Relaxed structures: Na2LiInBr2Cl4

A uniaxial stress strained Na2LiInBr2Cl4 along [100]. Positive strain is tensile. Indices refer to the conventional cell of the ordered crystal (P1). The atoms and the rest of the lattice relaxed, so that the only stress is the imposed one.

Na2LiInBr2Cl4 (P1), relaxed in LDA (SIESTA):
10
Lattice="-0.3534 6.5706 -3.7552 -3.6306 6.5955 1.9138 2.9189 6.5775 1.9019" pbc="T T T"
Br -1.675 8.307 -2.011
Cl 0.597 11.314 -1.864
In -0.18 3.45 0.04
Li -0.942 16.391 0.039
Cl 1.853 8.518 0.064
Na -0.502 9.802 0.081
Br -2.761 11.577 0.093
Cl -1.755 8.507 2.043
Cl 0.565 11.331 2.042
Na -0.724 13.17 3.562

Na2LiInBr2Cl4 (P1), -1.6% uniaxial strain along [100], relaxed in r2SCAN (our DFT code):
10
Lattice="-0.332 6.7625 -3.881 -3.6215 6.7866 1.9949 2.9848 6.8029 2.0013" pbc="T T T"
Br -1.591 8.611 -2.073
Cl 0.66 11.614 -1.981
In -0.164 3.557 0.045
Na -0.448 10.193 0.097
Li -0.908 16.776 0.05
Cl 1.924 8.839 0.167
Br -2.778 11.909 0.171
Cl -1.722 8.802 2.085
Cl 0.654 11.661 2.187
Na -0.64 13.566 3.769

Na2LiInBr2Cl4 (P1), -1.6% uniaxial strain along [100], relaxed in PBEsol (our DFT code):
10
Lattice="-0.3363 6.8377 -3.8738 -3.613 6.8481 1.9621 2.9546 6.8543 1.9612" pbc="T T T"
Br -1.61 8.711 -2.099
Cl 0.654 11.714 -1.997
In -0.167 3.576 0.036
Li -0.913 16.993 0.012
Cl 1.909 8.922 0.114
Na -0.461 10.271 0.067
Br -2.796 11.981 0.118
Cl -1.726 8.893 2.062
Cl 0.625 11.733 2.157
Na -0.667 13.7 3.677

Na2LiInBr2Cl4 (P1), -1.6% uniaxial strain along [100], relaxed in LDA (SIESTA):
10
Lattice="-0.3436 6.5983 -3.7739 -3.5692 6.6234 1.9272 2.8753 6.6092 1.9148" pbc="T T T"
Br -1.64 8.34 -2.02
Cl 0.588 11.36 -1.877
In -0.175 3.457 0.039
Cl 1.831 8.553 0.072
Na -0.496 9.852 0.072
Br -2.716 11.63 0.103
Li -0.921 16.471 0.053
Cl -1.695 8.546 2.057
Cl 0.541 11.377 2.058
Na -0.698 13.233 3.593

Na2LiInBr2Cl4 (P1), -0.8% uniaxial strain along [100], relaxed in r2SCAN (our DFT code):
10
Lattice="-0.3385 6.7548 -3.8731 -3.6549 6.7777 1.9858 3.0053 6.7906 1.9922" pbc="T T T"
Br -1.609 8.601 -2.071
Cl 0.659 11.602 -1.978
In -0.168 3.556 0.045
Li -0.922 16.749 0.041
Na -0.455 10.176 0.098
Cl 1.934 8.827 0.159
Br -2.806 11.89 0.161
Cl -1.754 8.791 2.075
Cl 0.662 11.642 2.175
Na -0.655 13.544 3.747

Na2LiInBr2Cl4 (P1), -0.8% uniaxial strain along [100], relaxed in PBEsol (our DFT code):
10
Lattice="-0.3422 6.8265 -3.8652 -3.6455 6.8361 1.9539 2.9756 6.8393 1.9529" pbc="T T T"
Br -1.628 8.697 -2.096
Cl 0.656 11.695 -1.993
In -0.17 3.572 0.036
Li -0.927 16.959 0.005
Cl 1.919 8.905 0.108
Na -0.467 10.25 0.069
Br -2.823 11.956 0.109
Cl -1.758 8.877 2.053
Cl 0.636 11.711 2.146
Na -0.681 13.671 3.658

Na2LiInBr2Cl4 (P1), -0.8% uniaxial strain along [100], relaxed in LDA (SIESTA):
10
Lattice="-0.3485 6.5843 -3.7638 -3.5999 6.6096 1.9208 2.8972 6.5936 1.9087" pbc="T T T"
Br -1.658 8.323 -2.015
Cl 0.593 11.337 -1.869
In -0.178 3.454 0.04
Li -0.932 16.432 0.047
Cl 1.842 8.536 0.068
Na -0.499 9.826 0.077
Br -2.738 11.604 0.099
Cl -1.725 8.526 2.051
Cl 0.554 11.354 2.05
Na -0.711 13.202 3.578

Na2LiInBr2Cl4 (P1), +0.8% uniaxial strain along [100], relaxed in r2SCAN (our DFT code):
10
Lattice="-0.3525 6.7299 -3.8572 -3.7219 6.7533 1.9714 3.0457 6.7586 1.9786" pbc="T T T"
Br -1.643 8.569 -2.064
Cl 0.652 11.566 -1.97
In -0.176 3.549 0.046
Li -0.951 16.671 0.029
Cl 1.954 8.791 0.149
Na -0.469 10.132 0.102
Br -2.864 11.84 0.145
Cl -1.818 8.759 2.061
Cl 0.679 11.594 2.157
Na -0.685 13.483 3.713

Na2LiInBr2Cl4 (P1), +0.8% uniaxial strain along [100], relaxed in PBEsol (our DFT code):
10
Lattice="-0.3541 6.8029 -3.849 -3.7099 6.8122 1.9396 3.018 6.8097 1.9396" pbc="T T T"
Br -1.659 8.668 -2.088
Cl 0.656 11.658 -1.985
In -0.177 3.565 0.037
Li -0.954 16.886 -0.007
Cl 1.941 8.872 0.099
Na -0.477 10.208 0.074
Br -2.877 11.908 0.093
Cl -1.82 8.846 2.038
Cl 0.656 11.666 2.129
Na -0.706 13.614 3.627

Na2LiInBr2Cl4 (P1), +0.8% uniaxial strain along [100], relaxed in LDA (SIESTA):
10
Lattice="-0.3583 6.5568 -3.7474 -3.6611 6.5811 1.9069 2.9407 6.5612 1.8954" pbc="T T T"
Br -1.69 8.29 -2.007
Cl 0.6 11.291 -1.859
In -0.183 3.446 0.041
Li -0.952 16.35 0.03
Cl 1.865 8.499 0.06
Na -0.505 9.776 0.084
Br -2.784 11.55 0.087
Cl -1.784 8.487 2.035
Cl 0.577 11.306 2.033
Na -0.736 13.137 3.546

Na2LiInBr2Cl4 (P1), +1.6% uniaxial strain along [100], relaxed in r2SCAN (our DFT code):
10
Lattice="-0.36 6.718 -3.8507 -3.7561 6.7413 1.9639 3.0651 6.742 1.9711" pbc="T T T"
Br -1.66 8.553 -2.061
Cl 0.645 11.549 -1.967
In -0.181 3.545 0.046
Li -0.965 16.631 0.022
Cl 1.963 8.772 0.142
Na -0.477 10.11 0.103
Br -2.895 11.816 0.136
Cl -1.851 8.744 2.053
Cl 0.685 11.569 2.148
Na -0.702 13.453 3.695

Na2LiInBr2Cl4 (P1), +1.6% uniaxial strain along [100], relaxed in PBEsol (our DFT code):
10
Lattice="-0.3609 6.7913 -3.842 -3.743 6.8005 1.9323 3.0382 6.7942 1.9327" pbc="T T T"
Br -1.675 8.654 -2.085
Cl 0.653 11.64 -1.982
In -0.181 3.562 0.037
Li -0.969 16.849 -0.013
Cl 1.951 8.854 0.093
Na -0.484 10.187 0.075
Br -2.907 11.884 0.085
Cl -1.852 8.831 2.029
Cl 0.664 11.642 2.12
Na -0.721 13.584 3.61

Na2LiInBr2Cl4 (P1), +1.6% uniaxial strain along [100], relaxed in LDA (SIESTA):
10
Lattice="-0.3638 6.5427 -3.7403 -3.692 6.5666 1.9001 2.9622 6.5443 1.8894" pbc="T T T"
Br -1.706 8.273 -2.004
Cl 0.601 11.268 -1.854
In -0.186 3.442 0.041
Li -0.963 16.306 0.021
Cl 1.876 8.48 0.056
Na -0.509 9.751 0.087
Br -2.809 11.524 0.081
Cl -1.814 8.468 2.027
Cl 0.588 11.281 2.026
Na -0.749 13.103 3.531

Na2LiInBr2Cl4 (P1), +1.6% uniaxial strain along [100], other dimensions held, relaxed in r2SCAN (our DFT code):
10
Lattice="-0.3505 6.7401 -3.8646 -3.7467 6.7633 1.9792 3.0746 6.7734 1.9863" pbc="T T T"
Br -1.641 8.591 -2.067
Cl 0.665 11.582 -1.976
In -0.176 3.559 0.048
Li -0.949 16.687 0.032
Na -0.463 10.154 0.11
Cl 1.979 8.815 0.158
Br -2.885 11.853 0.151
Cl -1.837 8.78 2.067
Cl 0.698 11.611 2.17
Na -0.683 13.506 3.729

Na2LiInBr2Cl4 (P1), +1.6% uniaxial strain along [100], other dimensions held, relaxed in PBEsol (our DFT code):
10
Lattice="-0.3528 6.8147 -3.8572 -3.7358 6.8236 1.9467 3.0454 6.8248 1.946" pbc="T T T"
Br -1.658 8.692 -2.092
Cl 0.67 11.676 -1.994
In -0.177 3.575 0.039
Li -0.955 16.908 -0.005
Cl 1.963 8.897 0.107
Na -0.473 10.232 0.08
Br -2.901 11.921 0.096
Cl -1.84 8.869 2.041
Cl 0.674 11.683 2.141
Na -0.706 13.639 3.64

Na2LiInBr2Cl4 (P1), +1.6% uniaxial strain along [100], other dimensions held, relaxed in LDA (SIESTA):
10
Lattice="-0.3553 6.5705 -3.7562 -3.6858 6.5938 1.9145 2.9684 6.5784 1.9012" pbc="T T T"
Br -1.686 8.317 -2.011
Cl 0.618 11.311 -1.868
In -0.182 3.457 0.043
Li -0.949 16.373 0.031
Cl 1.887 8.528 0.068
Na -0.499 9.805 0.09
Br -2.807 11.566 0.089
Cl -1.804 8.512 2.036
Cl 0.595 11.326 2.048
Na -0.735 13.165 3.558
